Relaxed structures: CrSeTe

In CrSeTe, every Cr atom was replaced by Mo, Sn, Hf or Re. Each began in the structure of CrSeTe, and the atoms and the lattice relaxed within its symmetry.

CrSeTe (P3m1), spin-polarized, relaxed in rVV10:
{"group": "P3m1", "cell": {"a": 3.669, "c": 6.138}, "sites": [["Cr", "1a", 0, 0, 0.9946], ["Se", "1c", "2/3", "1/3", 0.7806], ["Te", "1b", "1/3", "2/3", 0.2825]]}

MoSeTe (P3m1), unstable to distortion according to a learned potential, relaxed in rVV10:
{"group": "P3m1", "cell": {"a": 3.462, "c": 6.87}, "sites": [["Mo", "1a", 0, 0, 0.0035], ["Se", "1c", "2/3", "1/3", 0.7663], ["Te", "1b", "1/3", "2/3", 0.2879]]}

SnSeTe (P3m1), relaxed in rVV10:
{"group": "P3m1", "cell": {"a": 4.265, "c": 5.574}, "sites": [["Se", "1c", "2/3", "1/3", 0.7216], ["Sn", "1a", 0, 0, 0.0072], ["Te", "1b", "1/3", "2/3", 0.3288]]}

HfSeTe (P3m1), relaxed in rVV10:
{"group": "P3m1", "cell": {"a": 3.9, "c": 6.511}, "sites": [["Hf", "1a", 0, 0, 0.0003], ["Se", "1c", "2/3", "1/3", 0.7707], ["Te", "1b", "1/3", "2/3", 0.2867]]}

ReSeTe (P3m1), unstable to distortion according to a learned potential, relaxed in rVV10:
{"group": "P3m1", "cell": {"a": 3.364, "c": 7.111}, "sites": [["Re", "1a", 0, 0, 0.9994], ["Se", "1c", "2/3", "1/3", 0.7702], ["Te", "1b", "1/3", "2/3", 0.2881]]}

ReSeTe (P3m1), unstable to distortion according to a learned potential, relaxed in r2SCAN+rVV10:
{"group": "P3m1", "cell": {"a": 3.295, "c": 7.124}, "sites": [["Re", "1a", 0, 0, 0.9993], ["Se", "1c", "2/3", "1/3", 0.7749], ["Te", "1b", "1/3", "2/3", 0.2836]]}

ReSeTe (P3m1), held on the lattice of CrSeTe, spin-polarized, relaxed in rVV10:
{"group": "P3m1", "cell": {"a": 3.669, "c": 6.138}, "sites": [["Re", "1a", 0, 0, 0.0003], ["Se", "1c", "2/3", "1/3", 0.7689], ["Te", "1b", "1/3", "2/3", 0.2885]]}

ReSeTe (P3m1), held on the lattice of CrSeTe, spin-polarized, relaxed in r2SCAN+rVV10:
{"group": "P3m1", "cell": {"a": 3.621, "c": 6.153}, "sites": [["Re", "1a", 0, 0, 0.0007], ["Se", "1c", "2/3", "1/3", 0.7734], ["Te", "1b", "1/3", "2/3", 0.2836]]}
